YHfAg4 (Cmmm)

YHfAg4 was modelled from YScAg4 (Cmmm) by replacing Sc by Hf.

We optimised the atoms and lattice with plane-wave r2SCAN in our DFT code, keeping the symmetry. For comparison we relaxed it with PBEsol (our DFT code).

Computing times, on virtual CPUs of a shared AMD EPYC server
Method | k-points | One run
r2SCAN (our DFT code) | 8×8×7 | 70 s on 1 CPU
PBEsol (our DFT code) | 8×8×7 | 42 s on 1 CPU
SCAN (VASP) | 8×8×7 | not given
r2SCAN-L (VASP) | 8×8×7 | not given
HSE06 (our DFT code) | 7×7×6 | 44 s on 6 CPUs
HSE12s (our DFT code) | 7×7×6 | 48 s on 6 CPUs
One run is the wall time to compute the 6-atom cell from scratch, at fixed geometry with those k-points, plus any analysis of its bands, orbitals and charges, which differs between methods.

The plasma energy is the unscreened one, from the bands' slopes on the Fermi surface, which was sampled on a fine grid of its own, and not on the k-mesh. It is not the plasmon's energy, which is shifted by transitions between bands. Among metals that have been measured, Drude fits to optical data mostly come within 10% of such values for simple and noble metals. They are up to about 40% lower for transition metals and their compounds, and lower still for strongly correlated ones. The mean over directions is a root mean square. Spin-orbit coupling can matter with Hf: in tests on metals with 5d elements, it lowered the plasma energy by 5% typically and 17% at most. The resistivity is only the part that phonons cause in a perfect, ordered crystal, by the Boltzmann equation with harmonic phonons and no thermal expansion. In tests, half of 74 compounds measured 1.1 to 2 times r2SCAN's value, or 1.2 to 2.1 times PBEsol's, in part from their defects. A quarter measured more, carbides often several times as much, and a few about a third less than was computed. Spin-orbit coupling is left out, and can matter with Hf: in tests with Ta, W, Re, Ir and Pt, leaving it out put the resistivity 4 to 36% low. The mean over directions is the inverse of the mean conductivity, and is near a polycrystal's value.

Formation energy (eV/atom): r2SCAN gives −0.141, PBEsol gives −0.190
Volume per atom (Å³): r2SCAN gives 19.71, PBEsol gives 19.14
Resistivity from phonons at 300 K (mean over directions), in μΩ cm: r2SCAN gives 19.1, PBEsol gives 18.2
Drude plasma energy (mean over directions), in eV: r2SCAN gives 3.02, PBEsol gives 3.12

It has no band gap in r2SCAN, and the states at the Fermi level are mainly Hf d and Y d. It has none in HSE06 or HSE12s either.

At 0 K, r2SCAN finds no imaginary vibration in a supercell of 48 atoms.

The crystal is orthorhombic (Cmmm). Its primitive cell in JSON:
{"lattice_angstrom": [[2.5643, -4.5046, 0.0], [2.5643, 4.5046, 0.0], [0.0, 0.0, 5.1192]], "species": ["Hf", "Y", "Ag", "Ag", "Ag", "Ag"], "fractional": [[0.5, 0.5, 0.5], [0.0, 0.0, 0.0], [0.6658, 0.3342, 0.0], [0.3342, 0.6658, 0.0], [0.8257, 0.1743, 0.5], [0.1743, 0.8257, 0.5]]}